Crystal record: Be3CdS2Te2 (R3m)

Be3CdS2Te2 was modelled from Be3ZnS2Te2 (R3m; itself made from Be3ZnS4 by substitution) by replacing Zn by Cd.

Method
We optimised the atoms and lattice with plane-wave PBE, keeping the symmetry. We then ran the hybrid B3LYP on the result. For comparison we relaxed it with the machine-learned potential MACE-MPA-0.

Spin-orbit coupling is left out of the properties listed below, though the crystal holds Te. The formation energy's elemental references include the S8 molecule.

Structure
{"space_group": "R3m (No. 160, hexagonal axes)", "abc_angstrom": [3.918, 3.918, 38.639], "angles": [90, 90, 120], "sites": [["Be", "3a", 0, 0, 0.7483], ["Be", "3a", 0, 0, 0.5003], ["Be", "3a", 0, 0, 0.2526], ["S", "3a", 0, 0, 0.0668], ["S", "3a", 0, 0, 0.3063], ["Cd", "3a", 0, 0, 0.0008], ["Te", "3a", 0, 0, 0.8115], ["Te", "3a", 0, 0, 0.5633]]}

Properties
Property | Method and value
Band gap (eV) | PBE gives 1.38, B3LYP gives 2.62
Formation energy (eV/atom) | PBE gives −0.517, MACE-MPA-0 gives −0.511
Volume per atom (Å³) | PBE gives 21.40, MACE-MPA-0 gives 21.71
Mean static permittivity | PBE gives 9.8
Bulk modulus (GPa) | PBE gives 60, MACE-MPA-0 gives 55
Harmonic-mean electron mass (m_e) | PBE gives 0.271

In PBE the gap is direct; the valence edge is mainly Te p; the conduction edge is mainly Cd s, Be s and S s. r2SCAN in a DFT program disagrees on the formation energy, giving −0.651 eV/atom.

Stability
At 0 K, PBE finds no imaginary vibration at the zone centre.

Computing times, on virtual CPUs of a shared Intel Xeon (Granite Rapids) server
Method | k-points | One run
PBE | 7×7×7 | 82 s on 1 CPU
r2SCAN | 7×7×7 | 44 s on 1 CPU
B3LYP | 4×4×4 | 95 s on 4 CPUs
MACE-MPA-0 | n/a | under 1 s on 1 CPU
One run is the wall time to compute the 8-atom cell from scratch, at fixed geometry with those k-points, plus any analysis of its bands, orbitals and charges, which differs between methods.